Y5PtS4 (I4/mmm)

The starting structure is a calculated one from the Alexandria database (agm006087137).

How was it computed?
We optimised the atoms and lattice with plane-wave r2SCAN in our DFT code, keeping the symmetry. We then ran the hybrid HSE06 (our DFT code) on the result. For comparison we relaxed it with PBEsol (our DFT code) and the machine-learned potential SevenNet-l3i5.

Computing times, on virtual CPUs of a shared AMD EPYC server
Method | k-points | One run
r2SCAN (our DFT code) | 8×8×8 | 86 s on 1 CPU
r2SCAN (VASP) | 8×8×8 | not given
PBEsol (our DFT code) | 8×8×8 | 61 s on 1 CPU
r2SCAN-L (VASP) | 8×8×8 | not given
r2SCAN+SOC (our DFT code) | 8×8×8 | 93 s on 2 CPUs
HSE06 (our DFT code) | 8×8×8 | 46 s on 16 CPUs
HSEsol (our DFT code) | 8×8×8 | 58 s on 16 CPUs
SevenNet-l3i5 | n/a | under 1 s on 1 CPU
One run is the wall time to compute the 10-atom cell from scratch, at fixed geometry with those k-points, plus any analysis of its bands, orbitals and charges, which differs between methods.

The formation energy's elemental references include the S8 molecule. HSE06 tends to make a metal's bands too wide and its moments too large, so a GGA is often nearer to measurement. The density of states is a broadened average over interpolated bands, and can be 20% or more from the value at the Fermi level itself.

What does the calculation predict?
Property | r2SCAN | HSE06 | PBEsol | SevenNet-l3i5
Formation energy (eV/atom) | −2.089 | n/a | −1.920 | −1.823
Volume per atom (Å³) | 22.00 | n/a | 21.11 | 21.98
Bulk modulus (GPa) | n/a | n/a | 96 | 90
Density of states at E_F (states/eV per atom) | 0.48 | 0.40 | 0.52 | n/a
Shear modulus (GPa) | n/a | n/a | 46 | 29
Debye temperature from elasticity (K) | n/a | n/a | 331 | 269

It has no band gap in r2SCAN, and the states at the Fermi level are mainly Y d. It has none in HSE06 or HSEsol either.

What is known of its stability?
At 0 K, PBEsol finds no imaginary vibration at the zone centre.

Where are the atoms?
The crystal is tetragonal (I4/mmm). Its primitive cell in POSCAR format:
Y5PtS4
1.0
0 -3.9395 0
-3.9395 0 0
-1.9697 1.9697 -14.1766
S Y Pt
4 5 1
Direct
0.8944 0.1056 0.7887
0.1056 0.8944 0.2113
0.6985 0.3015 0.397
0.3015 0.6985 0.603
0 0 0
0.7965 0.2035 0.5931
0.2035 0.7965 0.4069
0.6002 0.3998 0.2004
0.3998 0.6002 0.7996
0.5 0.5 0